Relaxed structures: YScN2

In YScN2, every Sc atom was replaced by Al, Ga or In. Each began in the structure of YScN2, and the atoms and the lattice relaxed within its symmetry.

YAlN2 (R-3m), held on the lattice of YScN2, relaxed in PBEsol (Quantum ESPRESSO):
{"group": "R-3m", "cell": {"a": 3.301, "c": 16.162}, "sites": [["Al", "3a", 0, 0, 0], ["N", "6c", 0, 0, 0.2595], ["Y", "3b", 0, 0, 0.5]]}
